Relaxed structures: Hf2ZrTiO8

In Hf2ZrTiO8, every Ti atom was replaced by Ge or Sn. Each began in the structure of Hf2ZrTiO8, and the atoms and the lattice relaxed within its symmetry.

Hf2ZrTiO8 (I-42m), relaxed in PBEsol (VASP):
{"group": "I-42m", "cell": {"a": 4.996, "c": 10.337}, "sites": [["Hf", "4d", 0, 0.5, 0.25], ["O", "8i", 0.2108, 0.2108, 0.6561], ["O", "8i", 0.2233, 0.2233, 0.9057], ["Ti", "2a", 0, 0, 0], ["Zr", "2b", 0, 0, 0.5]]}
